Relaxed structures: Hf3Zr3SiC2N3

Films of Hf3Zr3SiC2N3 with (010) faces were cut to different thicknesses. Each has the bulk's composition, and bare surfaces. Indices refer to the conventional cell of the ordered crystal (Cm). On the hexagonal axes of the simpler crystal in which Si and C aren't told apart, (010) is of the type {11-20}. The in-plane lattice was held at the bulk's, and all atoms relaxed.

The (010) surface of Hf3Zr3SiC2N3 (Cm), 5.0 Å film, relaxed in PBEsol (VASP):
12
Lattice="5.7485 -0.0001 0 -1.9558 5.4491 0 0 0 16.6056" pbc="T T F"
Zr 3.913 1.102 6.615
C -0.004 0.021 6.715
Hf 0.1 4.204 6.69
N 1.651 2.869 6.849
Hf 1.098 1.355 8.303
Si 4.757 2.686 8.303
Zr 2.758 4.095 8.303
N 0.929 5.441 8.303
N 1.651 2.869 9.757
C -0.004 0.021 9.89
Hf 0.1 4.204 9.915
Zr 3.913 1.102 9.99

The (010) surface of Hf3Zr3SiC2N3 (Cm), 10.0 Å film, relaxed in PBEsol (VASP):
24
Lattice="5.7485 -0.0001 0 -1.9558 5.4491 0 0 0 21.6116" pbc="T T F"
Zr 3.895 1.104 6.601
Hf 0.132 4.219 6.729
C 0.001 0.025 6.753
N 1.711 2.852 6.897
Hf 1.071 1.315 8.22
Si 4.752 2.708 8.22
Zr 2.749 4.143 8.303
N 0.9 5.441 8.279
C 0.025 0.009 10.01
N 1.855 2.717 10
Zr 3.819 1.273 10.059
Hf -0.051 4.163 10.111
Hf 0.927 1.439 11.5
C -0.953 2.734 11.602
Zr 2.841 3.998 11.552
N 0.877 5.442 11.611
Zr 3.727 1.418 13.309
N 1.878 2.716 13.333
Hf 0.094 4.04 13.392
Si 3.774 5.432 13.392
N 2.689 0.127 14.715
Hf 1.11 1.495 14.883
C -0.977 2.75 14.858
Zr 2.917 3.829 15.01

The (010) surface of Hf3Zr3SiC2N3 (Cm), 15.0 Å film, relaxed in PBEsol (VASP):
36
Lattice="5.7485 -0.0001 0 -1.9558 5.4491 0 0 0 26.6175" pbc="T T F"
Zr 3.869 1.131 6.612
C -0.007 0.035 6.742
Hf 0.13 4.209 6.723
N 1.728 2.843 6.878
Hf 1.077 1.315 8.204
Si 4.759 2.707 8.232
Zr 2.758 4.149 8.259
N 0.901 5.434 8.268
C 0.026 0.008 10.003
N 1.862 2.718 9.984
Zr 3.821 1.275 10.057
Hf -0.034 4.165 10.088
Hf 0.942 1.444 11.48
Zr 2.848 4.011 11.509
C -0.949 2.731 11.644
N 0.881 5.433 11.646
Si 0.009 0.01 13.309
Zr 3.698 1.443 13.309
N 1.864 2.719 13.309
Hf 0.08 3.97 13.309
C -0.949 2.731 14.973
N 0.881 5.433 14.971
Hf 0.942 1.444 15.138
Zr 2.848 4.011 15.109
Hf -0.034 4.165 16.529
C 0.026 0.008 16.615
Zr 3.821 1.275 16.561
N 1.862 2.718 16.634
N 0.901 5.434 18.35
Hf 1.077 1.315 18.413
Si 4.759 2.707 18.386
Zr 2.758 4.149 18.359
N 1.728 2.843 19.739
C -0.007 0.035 19.876
Hf 0.13 4.209 19.894
Zr 3.869 1.131 20.006
